Relaxed structures: Zr6AgIn

One point defect at a time was put into Zr6AgIn: Zr vacancy; Ag vacancy; In vacancy. The perfect cell has 32 atoms. Its lattice was held, and the atoms relaxed.

A neutral Zr vacancy in Zr6AgIn (Pm-3), 32-atom cell, relaxed in r2SCAN:
{"group": "Imm2", "cell": {"a": 11.176, "b": 11.176, "c": 11.176}, "sites": [["Ag", "4c", 0.2463, 0.5, 0.2498], ["Ag", "4c", 0.2489, 0, 0.2492], ["In", "4d", 0, 0.2467, 0.5019], ["In", "4d", 0, 0.2505, 0.9992], ["Zr", "2a", 0, 0, 0.108], ["Zr", "2a", 0, 0, 0.375], ["Zr", "2a", 0, 0, 0.6507], ["Zr", "2b", 0, 0.5, 0.1287], ["Zr", "2b", 0, 0.5, 0.374], ["Zr", "2b", 0, 0.5, 0.6269], ["Zr", "2b", 0, 0.5, 0.8755], ["Zr", "8e", 0.1264, 0.2433, 0.2481], ["Zr", "8e", 0.1269, 0.2521, 0.7509], ["Zr", "8e", 0.2474, 0.3765, 0.4975], ["Zr", "8e", 0.2477, 0.1242, 0.5003]]}

A neutral Zr vacancy in Zr6AgIn (Pm-3), 32-atom cell, relaxed in PBEsol:
{"group": "Imm2", "cell": {"a": 11.038, "b": 11.038, "c": 11.038}, "sites": [["Ag", "4c", 0.2459, 0.5, 0.25], ["Ag", "4c", 0.2488, 0, 0.249], ["In", "4d", 0, 0.247, 0.5021], ["In", "4d", 0, 0.2504, 0.9987], ["Zr", "2a", 0, 0, 0.108], ["Zr", "2a", 0, 0, 0.3754], ["Zr", "2a", 0, 0, 0.6513], ["Zr", "2b", 0, 0.5, 0.1281], ["Zr", "2b", 0, 0.5, 0.3741], ["Zr", "2b", 0, 0.5, 0.6265], ["Zr", "2b", 0, 0.5, 0.8752], ["Zr", "8e", 0.1261, 0.2437, 0.2485], ["Zr", "8e", 0.1272, 0.252, 0.7507], ["Zr", "8e", 0.2475, 0.3762, 0.4978], ["Zr", "8e", 0.2481, 0.1241, 0.5]]}

A neutral Ag vacancy in Zr6AgIn (Pm-3), 32-atom cell, relaxed in r2SCAN:
{"group": "Im-3", "cell": {"a": 11.176}, "sites": [["Ag", "6b", 0, 0, 0.5], ["In", "8c", 0.25, 0.25, 0.25], ["Zr", "24g", 0, 0.1241, 0.2528], ["Zr", "24g", 0, 0.3758, 0.251]]}

A neutral Ag vacancy in Zr6AgIn (Pm-3), 32-atom cell, relaxed in PBEsol:
{"group": "Im-3", "cell": {"a": 11.038}, "sites": [["Ag", "6b", 0, 0, 0.5], ["In", "8c", 0.25, 0.25, 0.25], ["Zr", "24g", 0, 0.1241, 0.2521], ["Zr", "24g", 0, 0.3758, 0.251]]}

A neutral In vacancy in Zr6AgIn (Pm-3), 32-atom cell, relaxed in r2SCAN:
{"group": "Im-3", "cell": {"a": 11.176}, "sites": [["Ag", "8c", 0.25, 0.25, 0.25], ["In", "6b", 0, 0, 0.5], ["Zr", "24g", 0, 0.2496, 0.1266], ["Zr", "24g", 0, 0.2503, 0.3733]]}

A neutral In vacancy in Zr6AgIn (Pm-3), 32-atom cell, relaxed in PBEsol:
{"group": "Im-3", "cell": {"a": 11.038}, "sites": [["Ag", "8c", 0.25, 0.25, 0.25], ["In", "6b", 0, 0, 0.5], ["Zr", "24g", 0, 0.2488, 0.1263], ["Zr", "24g", 0, 0.2505, 0.3734]]}
